Relaxed structures: Pd5Ni

In Pd5Ni, a fraction x of the Ni atoms was replaced by Cd. Every composition used one cell of 12 atoms with 2 of these sites, and the atoms and the lattice relaxed.

Pd5Ni (C2/m), spin-polarized, relaxed in HSE06:
{"group": "C2/m", "cell": {"a": 4.761, "b": 8.303, "c": 4.715, "beta": 109.65}, "sites": [["Ni", "2d", 0, 0.5, 0.5], ["Pd", "2a", 0, 0, 0], ["Pd", "4g", 0, 0.3361, 0], ["Pd", "4h", 0, 0.166, 0.5]]}

Pd10CdNi (C2/m), spin-polarized, relaxed in PBEsol:
{"group": "C2/m", "cell": {"a": 9.083, "b": 8.221, "c": 4.752, "beta": 99.75}, "sites": [["Cd", "2b", 0, 0.5, 0], ["Ni", "2c", 0, 0, 0.5], ["Pd", "4g", 0, 0.1619, 0], ["Pd", "4h", 0, 0.3281, 0.5], ["Pd", "4i", 0.2457, 0, 0.2589], ["Pd", "8j", 0.2453, 0.1661, 0.749]]}

Pd10CdNi (C2/m), spin-polarized, relaxed in HSE06:
{"group": "C2/m", "cell": {"a": 9.142, "b": 8.341, "c": 4.825, "beta": 99.35}, "sites": [["Cd", "2b", 0, 0.5, 0], ["Ni", "2c", 0, 0, 0.5], ["Pd", "4g", 0, 0.1625, 0], ["Pd", "4h", 0, 0.3301, 0.5], ["Pd", "4i", 0.2451, 0, 0.262], ["Pd", "8j", 0.2446, 0.166, 0.7512]]}
